Relaxed structures: Hf2VS4Se2

Sheets with different numbers of (001) layers were taken from layered Hf2VS4Se2, stacked as in the bulk. Indices refer to the conventional cell of the ordered crystal (Cm). Each sheet stands free in vacuum, and its atoms and in-plane lattice relaxed.

A sheet of Hf2VS4Se2 (Cm), 1 layer, spin-polarized, relaxed in PBE+D3(BJ) (GPAW):
9
Lattice="3.5304 0 0 -1.7652 9.1612 0 0 0 16.1391" pbc="T T F"
Se 1.765 1.127 6.518
Se 1.765 7.139 6.492
S 0 3.957 6.736
V 1.765 3.053 8.133
Hf 0 0.061 8.223
Hf 0 6.001 8.161
S 0 2.178 9.53
S 1.765 4.996 9.609
S 0 8.132 9.632

A sheet of Hf2VS4Se2 (Cm), 2 layers, spin-polarized, relaxed in PBE+D3(BJ) (GPAW):
18
Lattice="3.5201 0 0 -1.76 9.148 0 0 0 21.9371" pbc="T T F"
Se 1.76 1.153 6.48
Se 1.76 7.101 6.466
S 0 3.943 6.736
Hf 0 0.069 8.155
V 1.76 3.066 8.159
Hf 0 5.993 8.151
S 0 2.15 9.53
S 1.76 4.984 9.614
S 0 8.134 9.576
Se 1.76 1.106 12.331
Se 1.76 7.107 12.341
S 0 3.95 12.529
V 1.76 3.026 13.909
Hf 0 0.043 14.045
Hf 0 5.969 14
S 0 2.168 15.333
S 1.76 4.951 15.435
S 0 8.108 15.463
